Relaxed structures: V2Ru

The outermost plane of V on both faces of a (0001) film of V2Ru was replaced by Cr, Nb or Ta. The film has 15 atoms in its cell. They relaxed, at the in-plane lattice that an earlier step gave it.

A (0001) film of V2Ru, about 13 Å thick ({111} on the underlying cubic axes), relaxed in PBEsol:
15
Lattice="4.1129 0 0 -2.0565 3.5619 0 0 0 25.4328" pbc="T T F"
V 0 2.375 6.72
Ru 0 0 7.455
V 2.056 1.187 8.194
V 0 2.375 9.149
Ru 0 0 10.057
V 2.056 1.187 10.955
V 0 2.375 11.824
Ru 0 0 12.716
V 2.056 1.187 13.609
V 0 2.375 14.478
Ru 0 0 15.376
V 2.056 1.187 16.283
V 0 2.375 17.239
Ru 0 0 17.978
V 2.056 1.187 18.713

A (0001) film of V2Ru, about 13 Å thick ({111} on the underlying cubic axes), relaxed in r2SCAN:
15
Lattice="4.1129 0 0 -2.0565 3.5619 0 0 0 25.4328" pbc="T T F"
V 0 2.375 6.633
Ru 0 0 7.392
V 2.056 1.187 8.143
V 0 2.375 9.089
Ru 0 0 10.023
V 2.056 1.187 10.928
V 0 2.375 11.814
Ru 0 0 12.716
V 2.056 1.187 13.619
V 0 2.375 14.505
Ru 0 0 15.41
V 2.056 1.187 16.344
V 0 2.375 17.29
Ru 0 0 18.041
V 2.056 1.187 18.799

A (0001) film of V2Ru, about 13 Å thick ({111} on the underlying cubic axes), with Cr for the outermost V, relaxed in PBEsol:
15
Lattice="4.1129 0 0 -2.0565 3.5619 0 0 0 24.9915" pbc="T T F"
Cr 0 2.375 6.681
Ru 0 0 7.206
V 2.056 1.187 7.933
V 0 2.375 8.915
Ru 0 0 9.823
V 2.056 1.187 10.735
V 0 2.375 11.605
Ru 0 0 12.496
V 2.056 1.187 13.387
V 0 2.375 14.256
Ru 0 0 15.169
V 2.056 1.187 16.076
V 0 2.375 17.058
Ru 0 0 17.786
Cr 2.056 1.187 18.31

A (0001) film of V2Ru, about 13 Å thick ({111} on the underlying cubic axes), with Cr for the outermost V, relaxed in r2SCAN:
15
Lattice="4.1129 0 0 -2.0565 3.5619 0 0 0 24.9915" pbc="T T F"
Cr 0 2.375 6.6
Ru 0 0 7.135
V 2.056 1.187 7.88
V 0 2.375 8.849
Ru 0 0 9.788
V 2.056 1.187 10.702
V 0 2.375 11.592
Ru 0 0 12.496
V 2.056 1.187 13.399
V 0 2.375 14.289
Ru 0 0 15.203
V 2.056 1.187 16.142
V 0 2.375 17.112
Ru 0 0 17.856
Cr 2.056 1.187 18.391

A (0001) film of V2Ru, about 13 Å thick ({111} on the underlying cubic axes), with Nb for the outermost V, relaxed in PBEsol:
15
Lattice="4.1129 0 0 -2.0565 3.5619 0 0 0 24.9915" pbc="T T F"
Nb 0 2.375 6.252
Ru 0 0 7.21
V 2.056 1.187 8.026
V 0 2.375 8.926
Ru 0 0 9.848
V 2.056 1.187 10.74
V 0 2.375 11.597
Ru 0 0 12.496
V 2.056 1.187 13.394
V 0 2.375 14.251
Ru 0 0 15.144
V 2.056 1.187 16.065
V 0 2.375 16.966
Ru 0 0 17.781
Nb 2.056 1.187 18.739

A (0001) film of V2Ru, about 13 Å thick ({111} on the underlying cubic axes), with Nb for the outermost V, relaxed in r2SCAN:
15
Lattice="4.1129 0 0 -2.0565 3.5619 0 0 0 24.9915" pbc="T T F"
Nb 0 2.375 6.159
Ru 0 0 7.14
V 2.056 1.187 7.963
V 0 2.375 8.876
Ru 0 0 9.814
V 2.056 1.187 10.715
V 0 2.375 11.587
Ru 0 0 12.496
V 2.056 1.187 13.404
V 0 2.375 14.277
Ru 0 0 15.178
V 2.056 1.187 16.115
V 0 2.375 17.028
Ru 0 0 17.852
Nb 2.056 1.187 18.832

A (0001) film of V2Ru, about 13 Å thick ({111} on the underlying cubic axes), with Ta for the outermost V, relaxed in PBEsol:
15
Lattice="4.1129 0 0 -2.0565 3.5619 0 0 0 24.9915" pbc="T T F"
Ta 0 2.375 6.267
Ru 0 0 7.207
V 2.056 1.187 8.011
V 0 2.375 8.936
Ru 0 0 9.849
V 2.056 1.187 10.744
V 0 2.375 11.6
Ru 0 0 12.496
V 2.056 1.187 13.392
V 0 2.375 14.248
Ru 0 0 15.142
V 2.056 1.187 16.056
V 0 2.375 16.981
Ru 0 0 17.785
Ta 2.056 1.187 18.725

A (0001) film of V2Ru, about 13 Å thick ({111} on the underlying cubic axes), with Ta for the outermost V, relaxed in r2SCAN:
15
Lattice="4.1129 0 0 -2.0565 3.5619 0 0 0 24.9915" pbc="T T F"
Ta 0 2.375 6.182
Ru 0 0 7.137
V 2.056 1.187 7.95
V 0 2.375 8.884
Ru 0 0 9.815
V 2.056 1.187 10.718
V 0 2.375 11.59
Ru 0 0 12.496
V 2.056 1.187 13.402
V 0 2.375 14.274
Ru 0 0 15.177
V 2.056 1.187 16.108
V 0 2.375 17.041
Ru 0 0 17.855
Ta 2.056 1.187 18.809
